Relaxed structures: In2SeS

Biaxial strain was applied to In2SeS in the (0001) plane. Positive strain is tensile. The atoms and the rest of the lattice relaxed, so that the only stress is the imposed one.

In2SeS (P-3m1), -0.5% biaxial strain in the (0001) plane, relaxed in PBE+D3(BJ) (GPAW):
{"group": "P-3m1", "cell": {"a": 3.926, "c": 16.449}, "sites": [["In", "2d", "1/3", "2/3", 0.6577], ["In", "2d", "1/3", "2/3", 0.8269], ["S", "2d", "1/3", "2/3", 0.4121], ["Se", "2d", "1/3", "2/3", 0.0915]]}

In2SeS (P-3m1), +0.5% biaxial strain in the (0001) plane, relaxed in PBE+D3(BJ) (GPAW):
{"group": "P-3m1", "cell": {"a": 3.965, "c": 16.336}, "sites": [["In", "2d", "1/3", "2/3", 0.6567], ["In", "2d", "1/3", "2/3", 0.8273], ["S", "2d", "1/3", "2/3", 0.4121], ["Se", "2d", "1/3", "2/3", 0.0919]]}

In2SeS (P-3m1), +1% biaxial strain in the (0001) plane, relaxed in PBE+D3(BJ) (GPAW):
{"group": "P-3m1", "cell": {"a": 3.985, "c": 16.278}, "sites": [["In", "2d", "1/3", "2/3", 0.6562], ["In", "2d", "1/3", "2/3", 0.8275], ["S", "2d", "1/3", "2/3", 0.4121], ["Se", "2d", "1/3", "2/3", 0.0922]]}

In2SeS (P-3m1), +1% biaxial strain in the (0001) plane, other dimensions held, relaxed in PBE+D3(BJ) (GPAW):
{"group": "P-3m1", "cell": {"a": 3.985, "c": 16.393}, "sites": [["In", "2d", "1/3", "2/3", 0.6568], ["In", "2d", "1/3", "2/3", 0.8271], ["S", "2d", "1/3", "2/3", 0.4112], ["Se", "2d", "1/3", "2/3", 0.0929]]}
